Relaxed structures: CdZnSe2

In CdZnSe2, every Se atom was replaced by S or Te. Each began in the structure of CdZnSe2, and the atoms and the lattice relaxed within its symmetry.

CdZnS2 (P-4m2), relaxed in LDA (GPAW):
{"group": "P-4m2", "cell": {"a": 3.876, "c": 5.582}, "sites": [["Cd", "1a", 0, 0, 0], ["S", "2g", 0, 0.5, 0.2757], ["Zn", "1c", 0.5, 0.5, 0.5]]}

CdZnS2 (P-4m2), held on the lattice of CdZnSe2, relaxed in LDA (GPAW):
{"group": "P-4m2", "cell": {"a": 4.065, "c": 5.832}, "sites": [["Cd", "1a", 0, 0, 0], ["S", "2g", 0, 0.5, 0.2739], ["Zn", "1c", 0.5, 0.5, 0.5]]}
